Relaxed structures: Sr2Rh4InAs3

One point defect at a time was put into Sr2Rh4InAs3: Rh vacancy (site 1 of 3); Rh vacancy (site 2 of 3). The perfect cell has 30 atoms. Its lattice was held, and the atoms relaxed.

Sr2Rh4InAs3 (P-4m2), relaxed in r2SCAN:
{"group": "P-4m2", "cell": {"a": 4.265, "c": 10.599}, "sites": [["As", "1d", 0, 0, 0.5], ["As", "2g", 0, 0.5, 0.1276], ["In", "1c", 0.5, 0.5, 0.5], ["Rh", "1a", 0, 0, 0], ["Rh", "1b", 0.5, 0.5, 0], ["Rh", "2g", 0, 0.5, 0.356], ["Sr", "2g", 0, 0.5, 0.7536]]}

Sr2Rh4InAs3 (P-4m2), relaxed in PBEsol:
{"group": "P-4m2", "cell": {"a": 4.224, "c": 10.563}, "sites": [["As", "1d", 0, 0, 0.5], ["As", "2g", 0, 0.5, 0.1277], ["In", "1c", 0.5, 0.5, 0.5], ["Rh", "1a", 0, 0, 0], ["Rh", "1b", 0.5, 0.5, 0], ["Rh", "2g", 0, 0.5, 0.3555], ["Sr", "2g", 0, 0.5, 0.7532]]}

Sr2Rh4InAs3 (P-4m2), relaxed in r2SCAN+D3(BJ):
{"group": "P-4m2", "cell": {"a": 4.235, "c": 10.569}, "sites": [["As", "1d", 0, 0, 0.5], ["As", "2g", 0, 0.5, 0.128], ["In", "1c", 0.5, 0.5, 0.5], ["Rh", "1a", 0, 0, 0], ["Rh", "1b", 0.5, 0.5, 0], ["Rh", "2g", 0, 0.5, 0.3555], ["Sr", "2g", 0, 0.5, 0.7534]]}

A neutral Rh vacancy (site 1 of 3) in Sr2Rh4InAs3 (P-4m2), 30-atom cell, relaxed in r2SCAN:
{"group": "C222", "cell": {"a": 6.031, "b": 18.094, "c": 10.599}, "sites": [["As", "2d", 0, 0, 0.5], ["As", "4h", 0, 0.3368, 0.5], ["As", "4k", 0.25, 0.25, 0.1353], ["As", "8l", 0.2479, 0.0864, 0.8812], ["In", "2c", 0, 0.5, 0.5], ["In", "4h", 0, 0.1604, 0.5], ["Rh", "2b", 0, 0.5, 0], ["Rh", "4g", 0, 0.1748, 0], ["Rh", "4g", 0, 0.3336, 0], ["Rh", "4k", 0.25, 0.25, 0.3683], ["Rh", "8l", 0.2487, 0.0801, 0.652], ["Sr", "4k", 0.25, 0.25, 0.7472], ["Sr", "8l", 0.2493, 0.0823, 0.235]]}

A neutral Rh vacancy (site 1 of 3) in Sr2Rh4InAs3 (P-4m2), 30-atom cell, relaxed in PBEsol:
{"group": "C222", "cell": {"a": 5.974, "b": 17.922, "c": 10.563}, "sites": [["As", "2d", 0, 0, 0.5], ["As", "4h", 0, 0.3364, 0.5], ["As", "4k", 0.25, 0.25, 0.1348], ["As", "8l", 0.2452, 0.0855, 0.8818], ["In", "2c", 0, 0.5, 0.5], ["In", "4h", 0, 0.161, 0.5], ["Rh", "2b", 0, 0.5, 0], ["Rh", "4g", 0, 0.1746, 0], ["Rh", "4g", 0, 0.3338, 0], ["Rh", "4k", 0.25, 0.25, 0.3662], ["Rh", "8l", 0.2476, 0.08, 0.6526], ["Sr", "4k", 0.25, 0.25, 0.7478], ["Sr", "8l", 0.2486, 0.4174, 0.2365]]}

A neutral Rh vacancy (site 1 of 3) in Sr2Rh4InAs3 (P-4m2), 30-atom cell, relaxed in r2SCAN+D3(BJ):
{"group": "C222", "cell": {"a": 5.989, "b": 17.966, "c": 10.569}, "sites": [["As", "2d", 0, 0, 0.5], ["As", "4h", 0, 0.3369, 0.5], ["As", "4k", 0.25, 0.25, 0.1357], ["As", "8l", 0.2462, 0.0859, 0.8816], ["In", "2c", 0, 0.5, 0.5], ["In", "4h", 0, 0.1603, 0.5], ["Rh", "2b", 0, 0.5, 0], ["Rh", "4g", 0, 0.1746, 0], ["Rh", "4g", 0, 0.3335, 0], ["Rh", "4k", 0.25, 0.25, 0.3678], ["Rh", "8l", 0.2483, 0.0799, 0.6529], ["Sr", "4k", 0.25, 0.25, 0.7472], ["Sr", "8l", 0.2499, 0.4176, 0.2353]]}

A neutral Rh vacancy (site 2 of 3) in Sr2Rh4InAs3 (P-4m2), 30-atom cell, relaxed in r2SCAN:
{"group": "C222", "cell": {"a": 6.031, "b": 18.094, "c": 10.599}, "sites": [["As", "2d", 0, 0, 0.5], ["As", "4h", 0, 0.336, 0.5], ["As", "4k", 0.25, 0.25, 0.1354], ["As", "8l", 0.2481, 0.4136, 0.8812], ["In", "2c", 0, 0.5, 0.5], ["In", "4h", 0, 0.1598, 0.5], ["Rh", "2a", 0, 0, 0], ["Rh", "4g", 0, 0.1665, 0], ["Rh", "4g", 0, 0.3258, 0], ["Rh", "4k", 0.25, 0.25, 0.3686], ["Rh", "8l", 0.2473, 0.0793, 0.652], ["Sr", "4k", 0.25, 0.25, 0.7468], ["Sr", "8l", 0.2451, 0.4173, 0.2354]]}

A neutral Rh vacancy (site 2 of 3) in Sr2Rh4InAs3 (P-4m2), 30-atom cell, relaxed in PBEsol:
{"group": "C222", "cell": {"a": 5.974, "b": 17.922, "c": 10.563}, "sites": [["As", "2d", 0, 0, 0.5], ["As", "4h", 0, 0.3358, 0.5], ["As", "4k", 0.25, 0.25, 0.1351], ["As", "8l", 0.245, 0.4146, 0.8822], ["In", "2c", 0, 0.5, 0.5], ["In", "4h", 0, 0.1602, 0.5], ["Rh", "2a", 0, 0, 0], ["Rh", "4g", 0, 0.1663, 0], ["Rh", "4g", 0, 0.3258, 0], ["Rh", "4k", 0.25, 0.25, 0.3668], ["Rh", "8l", 0.2476, 0.0793, 0.6529], ["Sr", "4k", 0.25, 0.25, 0.7472], ["Sr", "8l", 0.2468, 0.417, 0.2368]]}

A neutral Rh vacancy (site 2 of 3) in Sr2Rh4InAs3 (P-4m2), 30-atom cell, relaxed in r2SCAN+D3(BJ):
{"group": "C222", "cell": {"a": 5.989, "b": 17.966, "c": 10.569}, "sites": [["As", "2d", 0, 0, 0.5], ["As", "4h", 0, 0.3361, 0.5], ["As", "4k", 0.25, 0.25, 0.1361], ["As", "8l", 0.2462, 0.4141, 0.8816], ["In", "2c", 0, 0.5, 0.5], ["In", "4h", 0, 0.1596, 0.5], ["Rh", "2a", 0, 0, 0], ["Rh", "4g", 0, 0.1666, 0], ["Rh", "4g", 0, 0.326, 0], ["Rh", "4k", 0.25, 0.25, 0.3684], ["Rh", "8l", 0.248, 0.0792, 0.653], ["Sr", "4k", 0.25, 0.25, 0.7466], ["Sr", "8l", 0.246, 0.4173, 0.2357]]}
